Relaxed structures: CoGa

Films of CoGa with (110) faces were cut to different thicknesses. Each has the bulk's composition, and bare surfaces. The in-plane lattice was held at the bulk's, and all atoms relaxed.

CoGa (Pm-3m), relaxed in PBE (GPAW):
{"group": "Pm-3m", "cell": {"a": 2.891}, "sites": [["Co", "1a", 0, 0, 0], ["Ga", "1b", 0.5, 0.5, 0.5]]}

The (110) surface of CoGa (Pm-3m), 6.1 Å film, relaxed in PBE (GPAW):
6
Lattice="4.088 0 0 0 2.8906 0 0 0 17.0749" pbc="T T F"
Ga 0 1.445 6.338
Co 2.044 0 6.596
Co 0 0 8.537
Ga 2.044 1.445 8.537
Co 2.044 0 10.479
Ga 0 1.445 10.737

The (110) surface of CoGa (Pm-3m), 8.1 Å film, relaxed in PBE (GPAW):
8
Lattice="4.088 0 0 0 2.8906 0 0 0 19.1123" pbc="T T F"
Ga 0 1.445 6.303
Co 2.044 0 6.593
Ga 2.044 1.445 8.538
Co 0 0 8.551
Co 2.044 0 10.561
Ga 0 1.445 10.574
Co 0 0 12.519
Ga 2.044 1.445 12.809

The (110) surface of CoGa (Pm-3m), 10.2 Å film, relaxed in PBE (GPAW):
10
Lattice="4.088 0 0 0 2.8906 0 0 0 21.1498" pbc="T T F"
Ga 0 1.445 6.289
Co 2.044 0 6.594
Ga 2.044 1.445 8.527
Co 0 0 8.557
Co 2.044 0 10.575
Ga 0 1.445 10.575
Co 0 0 12.593
Ga 2.044 1.445 12.623
Co 2.044 0 14.556
Ga 0 1.445 14.86

The (110) surface of CoGa (Pm-3m), 12.2 Å film, relaxed in PBE (GPAW):
12
Lattice="4.088 0 0 0 2.8906 0 0 0 23.1872" pbc="T T F"
Ga 0 1.445 6.283
Co 2.044 0 6.588
Ga 2.044 1.445 8.519
Co 0 0 8.56
Co 2.044 0 10.584
Ga 0 1.445 10.561
Co 0 0 12.604
Ga 2.044 1.445 12.626
Co 2.044 0 14.627
Ga 0 1.445 14.668
Co 0 0 16.599
Ga 2.044 1.445 16.904
